Relaxed structures: BaMgS2

In BaMgS2, every Ba atom was replaced by Ca, Sr or Pb. Each began in the structure of BaMgS2, and the atoms and the lattice relaxed within its symmetry.

BaMgS2 (Pmmn), relaxed in r2SCAN (VASP):
{"group": "Pmmn", "origin": 2, "cell": {"a": 4.246, "b": 5.048, "c": 9.493}, "sites": [["Ba", "2a", 0.25, 0.25, 0.8258], ["Mg", "2a", 0.25, 0.25, 0.4133], ["S", "2a", 0.25, 0.25, 0.1532], ["S", "2b", 0.25, 0.75, 0.4406]]}

BaMgS2 (Pmmn), relaxed in PBEsol (VASP):
{"group": "Pmmn", "origin": 2, "cell": {"a": 4.172, "b": 5.014, "c": 9.434}, "sites": [["Ba", "2a", 0.25, 0.25, 0.8271], ["Mg", "2a", 0.25, 0.25, 0.4121], ["S", "2a", 0.25, 0.25, 0.1509], ["S", "2b", 0.25, 0.75, 0.4359]]}

BaMgS2 (Pmmn), relaxed in LDA (SIESTA):
{"group": "Pmmn", "origin": 2, "cell": {"a": 4.125, "b": 4.987, "c": 9.417}, "sites": [["Ba", "2a", 0.25, 0.25, 0.8279], ["Mg", "2a", 0.25, 0.25, 0.4116], ["S", "2a", 0.25, 0.25, 0.15], ["S", "2b", 0.25, 0.75, 0.4333]]}

CaMgS2 (Pmmn), relaxed in PBEsol (VASP):
{"group": "Pmmn", "origin": 2, "cell": {"a": 3.797, "b": 4.864, "c": 9.112}, "sites": [["Ca", "2a", 0.25, 0.25, 0.8435], ["Mg", "2a", 0.25, 0.25, 0.4096], ["S", "2a", 0.25, 0.25, 0.1399], ["S", "2b", 0.25, 0.75, 0.4075]]}

CaMgS2 (Pmmn), relaxed in HSE06 (VASP):
{"group": "Pmmn", "origin": 2, "cell": {"a": 3.85, "b": 4.885, "c": 9.152}, "sites": [["Ca", "2a", 0.25, 0.25, 0.8428], ["Mg", "2a", 0.25, 0.25, 0.4101], ["S", "2a", 0.25, 0.25, 0.1413], ["S", "2b", 0.25, 0.75, 0.411]]}

CaMgS2 (Pmmn), relaxed in LDA (SIESTA):
{"group": "Pmmn", "origin": 2, "cell": {"a": 3.733, "b": 4.824, "c": 9.083}, "sites": [["Ca", "2a", 0.25, 0.25, 0.8442], ["Mg", "2a", 0.25, 0.25, 0.4094], ["S", "2a", 0.25, 0.25, 0.1388], ["S", "2b", 0.25, 0.75, 0.4038]]}

SrMgS2 (Pmmn), relaxed in PBEsol (VASP):
{"group": "Pmmn", "origin": 2, "cell": {"a": 3.964, "b": 4.93, "c": 9.317}, "sites": [["Mg", "2a", 0.25, 0.25, 0.4111], ["S", "2a", 0.25, 0.25, 0.1462], ["S", "2b", 0.25, 0.75, 0.4203], ["Sr", "2a", 0.25, 0.25, 0.8361]]}

SrMgS2 (Pmmn), relaxed in HSE06 (VASP):
{"group": "Pmmn", "origin": 2, "cell": {"a": 4.019, "b": 4.954, "c": 9.354}, "sites": [["Mg", "2a", 0.25, 0.25, 0.4118], ["S", "2a", 0.25, 0.25, 0.1477], ["S", "2b", 0.25, 0.75, 0.4236], ["Sr", "2a", 0.25, 0.25, 0.8355]]}

SrMgS2 (Pmmn), relaxed in LDA (SIESTA):
{"group": "Pmmn", "origin": 2, "cell": {"a": 3.905, "b": 4.896, "c": 9.294}, "sites": [["Mg", "2a", 0.25, 0.25, 0.4109], ["S", "2a", 0.25, 0.25, 0.1453], ["S", "2b", 0.25, 0.75, 0.4168], ["Sr", "2a", 0.25, 0.25, 0.8372]]}

PbMgS2 (Pmmn), unstable to distortion according to a learned potential, relaxed in r2SCAN (VASP) (doubtful):
{"group": "Pmmn", "origin": 2, "cell": {"a": 3.99, "b": 4.915, "c": 9.407}, "sites": [["Mg", "2a", 0.25, 0.25, 0.4161], ["Pb", "2a", 0.25, 0.25, 0.846], ["S", "2a", 0.25, 0.25, 0.1444], ["S", "2b", 0.25, 0.75, 0.4212]]}

PbMgS2 (Pmmn), unstable to distortion according to a learned potential, relaxed in PBEsol (VASP):
{"group": "Pmmn", "origin": 2, "cell": {"a": 3.909, "b": 4.887, "c": 9.39}, "sites": [["Mg", "2a", 0.25, 0.25, 0.4146], ["Pb", "2a", 0.25, 0.25, 0.846], ["S", "2a", 0.25, 0.25, 0.1442], ["S", "2b", 0.25, 0.75, 0.4165]]}

PbMgS2 (Pmmn), unstable to distortion according to a learned potential, relaxed in HSE06 (VASP):
{"group": "Pmmn", "origin": 2, "cell": {"a": 3.988, "b": 4.905, "c": 9.399}, "sites": [["Mg", "2a", 0.25, 0.25, 0.4161], ["Pb", "2a", 0.25, 0.25, 0.8464], ["S", "2a", 0.25, 0.25, 0.1439], ["S", "2b", 0.25, 0.75, 0.4205]]}

PbMgS2 (Pmmn), unstable to distortion according to a learned potential, relaxed in LDA (SIESTA):
{"group": "Pmmn", "origin": 2, "cell": {"a": 3.858, "b": 4.864, "c": 9.4}, "sites": [["Mg", "2a", 0.25, 0.25, 0.414], ["Pb", "2a", 0.25, 0.25, 0.8452], ["S", "2a", 0.25, 0.25, 0.1448], ["S", "2b", 0.25, 0.75, 0.4141]]}

PbMgS2 (Pmmn), held on the lattice of BaMgS2, relaxed in r2SCAN (VASP):
{"group": "Pmmn", "origin": 2, "cell": {"a": 4.248, "b": 5.047, "c": 9.493}, "sites": [["Mg", "2a", 0.25, 0.25, 0.4216], ["Pb", "2a", 0.25, 0.25, 0.8503], ["S", "2a", 0.25, 0.25, 0.143], ["S", "2b", 0.25, 0.75, 0.4284]]}

PbMgS2 (Pmmn), held on the lattice of BaMgS2, relaxed in PBEsol (VASP):
{"group": "Pmmn", "origin": 2, "cell": {"a": 4.172, "b": 5.014, "c": 9.434}, "sites": [["Mg", "2a", 0.25, 0.25, 0.4194], ["Pb", "2a", 0.25, 0.25, 0.8484], ["S", "2a", 0.25, 0.25, 0.1434], ["S", "2b", 0.25, 0.75, 0.4231]]}

PbMgS2 (Pmmn), held on the lattice of BaMgS2, relaxed in HSE06 (VASP):
{"group": "Pmmn", "origin": 2, "cell": {"a": 4.234, "b": 5.04, "c": 9.486}, "sites": [["Mg", "2a", 0.25, 0.25, 0.4218], ["Pb", "2a", 0.25, 0.25, 0.8513], ["S", "2a", 0.25, 0.25, 0.1424], ["S", "2b", 0.25, 0.75, 0.4275]]}

PbMgS2 (Pmmn), held on the lattice of BaMgS2, relaxed in LDA (SIESTA):
{"group": "Pmmn", "origin": 2, "cell": {"a": 4.125, "b": 4.987, "c": 9.417}, "sites": [["Mg", "2a", 0.25, 0.25, 0.4176], ["Pb", "2a", 0.25, 0.25, 0.8453], ["S", "2a", 0.25, 0.25, 0.144], ["S", "2b", 0.25, 0.75, 0.4199]]}
